Relaxed structures: Sr2ZnTe2F2

Biaxial strain was applied to Sr2ZnTe2F2 in the (100) plane. Positive strain is tensile. Indices refer to the conventional cell of the ordered crystal (P-4m2). The atoms and the rest of the lattice relaxed, so that the only stress is the imposed one.

Sr2ZnTe2F2 (P-4m2), relaxed in TM (VASP):
{"group": "P-4m2", "cell": {"a": 4.237, "c": 9.155}, "sites": [["F", "1c", 0.5, 0.5, 0.5], ["F", "1d", 0, 0, 0.5], ["Sr", "2g", 0, 0.5, 0.354], ["Te", "2g", 0, 0.5, 0.8269], ["Zn", "1a", 0, 0, 0]]}

Sr2ZnTe2F2 (P-4m2), relaxed in LDA (SIESTA):
{"group": "P-4m2", "cell": {"a": 4.183, "c": 9.053}, "sites": [["F", "1c", 0.5, 0.5, 0.5], ["F", "1d", 0, 0, 0.5], ["Sr", "2g", 0, 0.5, 0.3564], ["Te", "2g", 0, 0.5, 0.8217], ["Zn", "1a", 0, 0, 0]]}

Sr2ZnTe2F2 (P-4m2), +1.2% biaxial strain in the (100) plane, relaxed in r2SCAN (our DFT code):
{"group": "Pmm2", "cell": {"a": 4.215, "b": 4.292, "c": 9.453}, "sites": [["F", "1a", 0, 0, 0.4995], ["F", "1d", 0.5, 0.5, 0.5005], ["Sr", "1b", 0, 0.5, 0.3576], ["Sr", "1c", 0.5, 0, 0.6424], ["Te", "1b", 0, 0.5, 0.8283], ["Te", "1c", 0.5, 0, 0.1726], ["Zn", "1a", 0, 0, 0.9991]]}

Sr2ZnTe2F2 (P-4m2), +1.2% biaxial strain in the (100) plane, relaxed in PBEsol (our DFT code):
{"group": "Pmm2", "cell": {"a": 4.172, "b": 4.251, "c": 9.349}, "sites": [["F", "1a", 0, 0, 0.4994], ["F", "1d", 0.5, 0.5, 0.5006], ["Sr", "1b", 0, 0.5, 0.3567], ["Sr", "1c", 0.5, 0, 0.6434], ["Te", "1b", 0, 0.5, 0.8277], ["Te", "1c", 0.5, 0, 0.1732], ["Zn", "1a", 0, 0, 0.999]]}

Sr2ZnTe2F2 (P-4m2), +1.2% biaxial strain in the (100) plane, relaxed in LDA (SIESTA):
{"group": "Pmm2", "cell": {"a": 4.153, "b": 4.233, "c": 9.162}, "sites": [["F", "1a", 0, 0, 0.4991], ["F", "1d", 0.5, 0.5, 0.5009], ["Sr", "1b", 0, 0.5, 0.3571], ["Sr", "1c", 0.5, 0, 0.6429], ["Te", "1b", 0, 0.5, 0.8228], ["Te", "1c", 0.5, 0, 0.1783], ["Zn", "1a", 0, 0, 0.999]]}

Sr2ZnTe2F2 (P-4m2), +2.4% biaxial strain in the (100) plane, relaxed in r2SCAN (our DFT code):
{"group": "Pmm2", "cell": {"a": 4.19, "b": 4.343, "c": 9.565}, "sites": [["F", "1a", 0, 0, 0.4991], ["F", "1d", 0.5, 0.5, 0.5007], ["Sr", "1b", 0, 0.5, 0.3583], ["Sr", "1c", 0.5, 0, 0.6419], ["Te", "1b", 0, 0.5, 0.8291], ["Te", "1c", 0.5, 0, 0.1725], ["Zn", "1a", 0, 0, 0.9984]]}

Sr2ZnTe2F2 (P-4m2), +2.4% biaxial strain in the (100) plane, relaxed in PBEsol (our DFT code):
{"group": "Pmm2", "cell": {"a": 4.146, "b": 4.301, "c": 9.46}, "sites": [["F", "1a", 0, 0, 0.4991], ["F", "1d", 0.5, 0.5, 0.5009], ["Sr", "1b", 0, 0.5, 0.3574], ["Sr", "1c", 0.5, 0, 0.6428], ["Te", "1b", 0, 0.5, 0.8287], ["Te", "1c", 0.5, 0, 0.173], ["Zn", "1a", 0, 0, 0.9981]]}

Sr2ZnTe2F2 (P-4m2), +2.4% biaxial strain in the (100) plane, relaxed in LDA (SIESTA):
{"group": "Pmm2", "cell": {"a": 4.126, "b": 4.284, "c": 9.27}, "sites": [["F", "1a", 0, 0, 0.4984], ["F", "1d", 0.5, 0.5, 0.5015], ["Sr", "1b", 0, 0.5, 0.3577], ["Sr", "1c", 0.5, 0, 0.6423], ["Te", "1b", 0, 0.5, 0.8238], ["Te", "1c", 0.5, 0, 0.1782], ["Zn", "1a", 0, 0, 0.9981]]}

Sr2ZnTe2F2 (P-4m2), +3.6% biaxial strain in the (100) plane, relaxed in r2SCAN (our DFT code):
{"group": "Pmm2", "cell": {"a": 4.167, "b": 4.394, "c": 9.677}, "sites": [["F", "1a", 0, 0, 0.499], ["F", "1d", 0.5, 0.5, 0.5007], ["Sr", "1b", 0, 0.5, 0.3588], ["Sr", "1c", 0.5, 0, 0.6414], ["Te", "1b", 0, 0.5, 0.83], ["Te", "1c", 0.5, 0, 0.1723], ["Zn", "1a", 0, 0, 0.9978]]}

Sr2ZnTe2F2 (P-4m2), +3.6% biaxial strain in the (100) plane, relaxed in PBEsol (our DFT code):
{"group": "Pmm2", "cell": {"a": 4.122, "b": 4.352, "c": 9.57}, "sites": [["F", "1a", 0, 0, 0.499], ["F", "1d", 0.5, 0.5, 0.5009], ["Sr", "1b", 0, 0.5, 0.358], ["Sr", "1c", 0.5, 0, 0.6423], ["Te", "1b", 0, 0.5, 0.8297], ["Te", "1c", 0.5, 0, 0.1728], ["Zn", "1a", 0, 0, 0.9973]]}

Sr2ZnTe2F2 (P-4m2), +3.6% biaxial strain in the (100) plane, relaxed in LDA (SIESTA):
{"group": "Pmm2", "cell": {"a": 4.101, "b": 4.334, "c": 9.379}, "sites": [["F", "1a", 0, 0, 0.4979], ["F", "1d", 0.5, 0.5, 0.502], ["Sr", "1b", 0, 0.5, 0.3583], ["Sr", "1c", 0.5, 0, 0.6418], ["Te", "1b", 0, 0.5, 0.8247], ["Te", "1c", 0.5, 0, 0.1781], ["Zn", "1a", 0, 0, 0.9972]]}

Sr2ZnTe2F2 (P-4m2), +3.6% biaxial strain in the (100) plane, other dimensions held, relaxed in r2SCAN (our DFT code):
{"group": "Pmm2", "cell": {"a": 4.242, "b": 4.394, "c": 9.677}, "sites": [["F", "1a", 0, 0, 0.4996], ["F", "1d", 0.5, 0.5, 0.5001], ["Sr", "1b", 0, 0.5, 0.3599], ["Sr", "1c", 0.5, 0, 0.6404], ["Te", "1b", 0, 0.5, 0.8296], ["Te", "1c", 0.5, 0, 0.1718], ["Zn", "1a", 0, 0, 0.9986]]}

Sr2ZnTe2F2 (P-4m2), +3.6% biaxial strain in the (100) plane, other dimensions held, relaxed in PBEsol (our DFT code):
{"group": "Pmm2", "cell": {"a": 4.201, "b": 4.352, "c": 9.57}, "sites": [["F", "1a", 0, 0, 0.4997], ["F", "1d", 0.5, 0.5, 0.5002], ["Sr", "1b", 0, 0.5, 0.3591], ["Sr", "1c", 0.5, 0, 0.6412], ["Te", "1b", 0, 0.5, 0.8293], ["Te", "1c", 0.5, 0, 0.1722], ["Zn", "1a", 0, 0, 0.9984]]}

Sr2ZnTe2F2 (P-4m2), +3.6% biaxial strain in the (100) plane, other dimensions held, relaxed in LDA (SIESTA):
{"group": "Pmm2", "cell": {"a": 4.183, "b": 4.334, "c": 9.379}, "sites": [["F", "1a", 0, 0, 0.4989], ["F", "1d", 0.5, 0.5, 0.5009], ["Sr", "1b", 0, 0.5, 0.3596], ["Sr", "1c", 0.5, 0, 0.6406], ["Te", "1b", 0, 0.5, 0.8242], ["Te", "1c", 0.5, 0, 0.1775], ["Zn", "1a", 0, 0, 0.9983]]}
